FeRhPtNi (Pmmm)

The starting structure is a calculated one from the Alexandria database (agm005180117).

Method
We optimised the atoms and lattice with plane-wave PBEsol in GPAW, keeping the symmetry. We then ran LDA+SOC (VASP) and OFR2 (VASP) on the result. For comparison we relaxed it with the machine-learned potential SevenNet-0.

Computing times, on virtual CPUs of a shared Intel Xeon server
Method | k-points | One run
PBEsol (GPAW) | 10×9×9 | 2.5 min on 6 CPUs
LDA+SOC (VASP) | 10×9×9 | not given
OFR2 (VASP) | 10×9×9 | not given
r2SCAN (VASP) | 10×9×9 | not given
RPA@PBEsol (VASP) | n/a | not given
SevenNet-0 | n/a | under 1 s on 1 CPU
PBEsol+DMFT (w2dynamics) | 14×12×12 | not given
One run is the wall time to compute the 4-atom cell from scratch, at fixed geometry with those k-points, plus any analysis of its bands, orbitals and charges, which differs between methods. The RPA's time for a cell covers about twenty starts of its program, on the primitive cell and several k-meshes, which count as one run. DMFT's k-points and times are for primitive cells, which can have fewer atoms, and one run covers its bands and all the iterations of its loop.

The Fermi velocity is from interpolated bands, which at times puts it 10 to 20% too low. OFR2 is an orbital-free form of r2SCAN, made for metals, which takes the density's Laplacian in place of the kinetic energy density. The density of states is a broadened average over interpolated bands, and can be 20% or more from the value at the Fermi level itself. Bulk FeRhPtNi was computed with parallel spins. At its relaxed geometry under PBEsol, one antiparallel start ends within 15 meV per magnetic atom, so the true order is left open.

Structure
data_FeRhPtNi
_symmetry_space_group_name_H-M 'Pmmm'
_symmetry_Int_Tables_number 47
_cell_length_a 3.598
_cell_length_b 3.746
_cell_length_c 3.822
_cell_angle_alpha 90
_cell_angle_beta 90
_cell_angle_gamma 90
loop_
_atom_site_label
_atom_site_fract_x
_atom_site_fract_y
_atom_site_fract_z
Fe1 0 0 0
Ni1 0 0.5 0.5
Rh1 0.5 0.5 0
Pt1 0.5 0 0.5

Properties
Property | Method and value
Formation energy (eV/atom) | PBEsol gives −0.113, SevenNet-0 gives −0.120
Spin moment per atom (μB) | PBEsol gives 1.19, LDA+SOC gives 1.11, OFR2 gives 1.23
Volume per atom (Å³) | PBEsol gives 12.88, SevenNet-0 gives 13.12
Bulk modulus (GPa) | SevenNet-0 gives 158
Density of states at E_F (states/eV per atom) | PBEsol gives 0.82, LDA+SOC gives 1.12, OFR2 gives 0.67
Mean Fermi velocity (10⁵ m/s) | PBEsol gives 3.3, OFR2 gives 3.8

It has no band gap in PBEsol, and the states at the Fermi level are mainly Rh d, Ni d and Fe d. Dynamical mean-field theory (PBEsol+DMFT in w2dynamics; U = 6.6 eV and J = 0.82 eV on Fe d; U = 8.5 eV and J = 0.93 eV on Ni d; U = 4.5 eV and J = 0.67 eV on Rh d) describes the paramagnet at 600 K. Such results depend on U and J. The paramagnet is a bad metal, in which d electrons of Fe scatter too strongly to form quasiparticles, so it has no mass enhancement. It has unscreened d moments of up to 2.6 μB.

Stability
At 0 K, SevenNet-0 finds no imaginary vibration in a supercell of 32 atoms. The RPA's numerical error is about 5 meV per atom in a crystal with a clear gap and 15 in one without (40 in a magnetic metal), or at times three times that, so it doesn't resolve smaller differences. Its formation energies count from magnetic elements whose own energies can be 0.1 to 0.2 eV per atom off. In RPA@PBEsol (VASP), at the PBEsol geometry and so with some strain energy, this crystal's formation energy from the elements is −0.193 eV/atom.